Relaxed structures: CeNiAl4

In CeNiAl4, a fraction x of the Al atoms was replaced by Si. Every composition used one cell of 12 atoms with 8 of these sites, and the atoms and the lattice relaxed.

CeNiAl4 (Cmcm), relaxed in r2SCAN:
{"group": "Cmcm", "cell": {"a": 4.088, "b": 15.521, "c": 6.589}, "sites": [["Al", "4a", 0, 0, 0], ["Al", "4c", 0, 0.4214, 0.25], ["Al", "8f", 0, 0.1902, 0.5535], ["Ce", "4c", 0, 0.3855, 0.75], ["Ni", "4c", 0, 0.2733, 0.25]]}

CeNiAl4 (Cmcm), relaxed in PBEsol:
{"group": "Cmcm", "cell": {"a": 4.078, "b": 15.449, "c": 6.556}, "sites": [["Al", "4a", 0, 0, 0], ["Al", "4c", 0, 0.4223, 0.25], ["Al", "8f", 0, 0.1894, 0.5526], ["Ce", "4c", 0, 0.3849, 0.75], ["Ni", "4c", 0, 0.2734, 0.25]]}

CeNiAl4 (Cmcm), relaxed in HSE06:
{"group": "Cmcm", "cell": {"a": 4.086, "b": 15.451, "c": 6.541}, "sites": [["Al", "4a", 0, 0, 0], ["Al", "4c", 0, 0.4215, 0.25], ["Al", "8f", 0, 0.1899, 0.5517], ["Ce", "4c", 0, 0.3874, 0.75], ["Ni", "4c", 0, 0.2741, 0.25]]}

CeNiAl3Si (Cm), relaxed in PBEsol:
{"group": "Cm", "cell": {"a": 15.505, "b": 4.006, "c": 6.456, "beta": 91.59}, "sites": [["Al", "2a", 0.0763, 0.5, 0.2589], ["Al", "2a", 0.1889, 0, 0.4401], ["Al", "2a", 0.3064, 0.5, 0.5494], ["Al", "2a", 0.3139, 0.5, 0.949], ["Al", "2a", 0.4215, 0, 0.7502], ["Al", "2a", 0.4997, 0.5, 0.004], ["Ce", "2a", 0.1112, 0.5, 0.7526], ["Ce", "2a", 0.3908, 0, 0.26], ["Ni", "2a", 0.2228, 0.5, 0.2342], ["Ni", "2a", 0.273, 0, 0.7522], ["Si", "2a", 0.0007, 0, 0.5034], ["Si", "2a", 0.1949, 0, 0.046]]}

CeNiAl3Si (Cm), relaxed in HSE06:
{"group": "Cm", "cell": {"a": 15.54, "b": 4.006, "c": 6.468, "beta": 91.78}, "sites": [["Al", "2a", 0.0772, 0.5, 0.258], ["Al", "2a", 0.1898, 0, 0.4397], ["Al", "2a", 0.3059, 0.5, 0.5504], ["Al", "2a", 0.3132, 0.5, 0.9497], ["Al", "2a", 0.4206, 0, 0.7517], ["Al", "2a", 0.4986, 0.5, 0.0056], ["Ce", "2a", 0.109, 0.5, 0.7549], ["Ce", "2a", 0.3919, 0, 0.2604], ["Ni", "2a", 0.223, 0.5, 0.2346], ["Ni", "2a", 0.2738, 0, 0.7513], ["Si", "2a", 0.0013, 0, 0.4982], ["Si", "2a", 0.1957, 0, 0.0453]]}

Ce2Ni2Al3Si5 (Cm), relaxed in PBEsol:
{"group": "Cm", "cell": {"a": 15.719, "b": 3.891, "c": 6.298, "beta": 90.63}, "sites": [["Al", "2a", 0.0758, 0.5, 0.7524], ["Al", "2a", 0.313, 0.5, 0.052], ["Al", "2a", 0.4229, 0, 0.2437], ["Ce", "2a", 0.1084, 0.5, 0.2485], ["Ce", "2a", 0.3933, 0, 0.7315], ["Ni", "2a", 0.222, 0.5, 0.7475], ["Ni", "2a", 0.2753, 0, 0.2671], ["Si", "2a", 0.0003, 0, 0.4951], ["Si", "2a", 0.1886, 0, 0.5558], ["Si", "2a", 0.1993, 0, 0.952], ["Si", "2a", 0.307, 0.5, 0.4516], ["Si", "2a", 0.4941, 0.5, 0.0027]]}

Ce2Ni2Al3Si5 (Cm), relaxed in HSE06:
{"group": "Cm", "cell": {"a": 15.785, "b": 3.871, "c": 6.34, "beta": 90.59}, "sites": [["Al", "2a", 0.0764, 0.5, 0.7515], ["Al", "2a", 0.3127, 0.5, 0.0535], ["Al", "2a", 0.422, 0, 0.2427], ["Ce", "2a", 0.1075, 0.5, 0.2442], ["Ce", "2a", 0.3942, 0, 0.7238], ["Ni", "2a", 0.2215, 0.5, 0.7507], ["Ni", "2a", 0.2757, 0, 0.2705], ["Si", "2a", 0.0022, 0, 0.4957], ["Si", "2a", 0.1888, 0, 0.5572], ["Si", "2a", 0.201, 0, 0.9525], ["Si", "2a", 0.306, 0.5, 0.4522], ["Si", "2a", 0.4921, 0.5, 0.0056]]}

CeNiAlSi3 (Cmcm), relaxed in HSE06:
{"group": "Cmcm", "cell": {"a": 3.799, "b": 16.935, "c": 6.063}, "sites": [["Al", "4c", 0, 0.4306, 0.25], ["Ce", "4c", 0, 0.3837, 0.75], ["Ni", "4c", 0, 0.2915, 0.25], ["Si", "4a", 0, 0, 0], ["Si", "8f", 0, 0.1983, 0.5418]]}

CeNiSi4 (Cmcm), relaxed in PBEsol:
{"group": "Cmcm", "cell": {"a": 3.842, "b": 16.743, "c": 5.873}, "sites": [["Ce", "4c", 0, 0.3871, 0.75], ["Ni", "4c", 0, 0.2997, 0.25], ["Si", "4a", 0, 0, 0], ["Si", "4c", 0, 0.4347, 0.25], ["Si", "8f", 0, 0.199, 0.5344]]}

CeNiSi4 (Cmcm), relaxed in HSE06:
{"group": "Cmcm", "cell": {"a": 3.804, "b": 17.256, "c": 5.822}, "sites": [["Ce", "4c", 0, 0.386, 0.75], ["Ni", "4c", 0, 0.3032, 0.25], ["Si", "4a", 0, 0, 0], ["Si", "4c", 0, 0.4356, 0.25], ["Si", "8f", 0, 0.2013, 0.5311]]}
